Relaxed structures: KLaZr2O6

Hydrostatic pressure was applied to KLaZr2O6. The atoms and the lattice relaxed at each pressure.

KLaZr2O6 (Pmm2), unstable to distortion according to a learned potential, relaxed in PBEsol (GPAW):
{"group": "Pmm2", "cell": {"a": 4.084, "b": 8.282, "c": 4.122}, "sites": [["K", "1c", 0.5, 0, 0.4185], ["La", "1d", 0.5, 0.5, 0.3651], ["O", "1a", 0, 0, 0.9348], ["O", "1b", 0, 0.5, 0.9701], ["O", "2g", 0, 0.2809, 0.4326], ["O", "2h", 0.5, 0.2832, 0.9439], ["Zr", "2g", 0, 0.2471, 0.9193]]}

KLaZr2O6 (Pmm2), at 2 GPa, relaxed in PBEsol (GPAW):
{"group": "Pmm2", "cell": {"a": 4.066, "b": 8.256, "c": 4.098}, "sites": [["K", "1c", 0.5, 0, 0.4203], ["La", "1d", 0.5, 0.5, 0.3723], ["O", "1a", 0, 0, 0.9353], ["O", "1b", 0, 0.5, 0.9667], ["O", "2g", 0, 0.2815, 0.4316], ["O", "2h", 0.5, 0.2837, 0.9409], ["Zr", "2g", 0, 0.247, 0.9203]]}

KLaZr2O6 (Pmm2), at 4 GPa, relaxed in PBEsol (GPAW):
{"group": "Pmm2", "cell": {"a": 4.05, "b": 8.231, "c": 4.073}, "sites": [["K", "1c", 0.5, 0, 0.4221], ["La", "1d", 0.5, 0.5, 0.3797], ["O", "1a", 0, 0, 0.9357], ["O", "1b", 0, 0.5, 0.9628], ["O", "2g", 0, 0.282, 0.4306], ["O", "2h", 0.5, 0.2842, 0.9378], ["Zr", "2g", 0, 0.2469, 0.9214]]}

KLaZr2O6 (Pmm2), at 6 GPa, relaxed in PBEsol (GPAW):
{"group": "Pmm2", "cell": {"a": 4.034, "b": 8.209, "c": 4.051}, "sites": [["K", "1c", 0.5, 0, 0.4238], ["La", "1d", 0.5, 0.5, 0.3875], ["O", "1a", 0, 0, 0.936], ["O", "1b", 0, 0.5, 0.9584], ["O", "2g", 0, 0.2827, 0.4299], ["O", "2h", 0.5, 0.2846, 0.9348], ["Zr", "2g", 0, 0.2467, 0.9225]]}

KLaZr2O6 (Pmm2), at 8 GPa, relaxed in PBEsol (GPAW):
{"group": "Pmm2", "cell": {"a": 4.019, "b": 8.188, "c": 4.03}, "sites": [["K", "1c", 0.5, 0, 0.4253], ["La", "1d", 0.5, 0.5, 0.3961], ["O", "1a", 0, 0, 0.9358], ["O", "1b", 0, 0.5, 0.9531], ["O", "2g", 0, 0.2834, 0.4293], ["O", "2h", 0.5, 0.2849, 0.932], ["Zr", "2g", 0, 0.2466, 0.9237]]}
